K5Na3O4 (Imm2)

K5Na3O4 was built from Li2O (P42/mnm) by replacing Li by K, then replacing 37.5% of the K by Na in an ordered pattern.

How was it computed?
Structure relaxed by HSE06 in the program VASP. Also run on that structure: r2SCAN+rVV10 (VASP). Relaxed separately: r2SCAN (VASP) and the machine-learned potential SevenNet-0+D3(BJ).

Computing times, on virtual CPUs of a shared AMD EPYC server
Method | k-points | One run
HSE06 (VASP) | 3×3×3 | 7.5 min on 16 CPUs
r2SCAN (VASP) | 4×4×4 | 4.4 min on 2 CPUs
r2SCAN+rVV10 (VASP) | 4×4×4 | 5 min on 2 CPUs
mTASK (VASP) | 4×4×4 | 30 min on 1 CPU
DD-RSH-CAM (VASP) | 2×2×2 | 3.1 min on 8 CPUs
G0W0@r2SCAN (VASP) | 3×3×3 | 37 min on 16 CPUs
evGW@r2SCAN (VASP) | 2×2×2 | 13 min on 16 CPUs
SevenNet-0+D3(BJ) | n/a | under 1 s on 1 CPU
One run is the wall time to compute the 12-atom cell from scratch, at fixed geometry with those k-points, plus any analysis of its bands, orbitals and charges, which differs between methods. One run of DD-RSH-CAM (VASP) leaves out the run for its permittivity. Semilocal runs correct the energies, forces and stresses of HSE06 (VASP) for a coarse k-mesh, and a single run's time leaves them out.

The HSE06 k-mesh is coarse, which can put its gap about 0.05 eV off.

Where are the atoms?
Orthorhombic, Imm2 (No. 44), with a = 7.912 Å, b = 8.768 Å, c = 7.573 Å
K 8e (0.251, 0.310, 0.228), 2a (0, 0, 0.062)
Na 2a (0, 0, 0.439), 2b (1/2, 0, 0.453), 2b (1/2, 0, 0.077)
O 4c (0.261, 0, 0.279), 2a (0, 0, 0.732), 2b (0, 1/2, 0.269)

What does the calculation predict?
Method | Band gap (eV) | Formation energy (eV/atom) | Volume per atom (Å³) | Harmonic-mean electron mass (m_e)
HSE06 | 2.07 | −1.017 | 21.89 | n/a
r2SCAN | 1.31 | −1.183 | 21.46 | 0.401
SevenNet-0+D3(BJ) | n/a | −1.173 | 21.12 | n/a
r2SCAN+rVV10 | 1.12 | n/a | n/a | n/a

In HSE06 the conduction edge is mainly K s and Na s. evGW@r2SCAN tends to overestimate gaps. The self-consistent evGW@r2SCAN in the program VASP gives a band gap of 2.81 eV. mTASK in the program VASP disagrees on the band gap, giving 4.64 eV. The hybrid DD-RSH-CAM in the program VASP disagrees on the band gap, giving 3.40 eV.

What is known of its stability?
At 0 K, SevenNet-0+D3(BJ) finds almost no stiffness against one strain. Its HSE06 energy of mixing from K2O and Na2O in the P42/mnm structure is +20 meV/atom.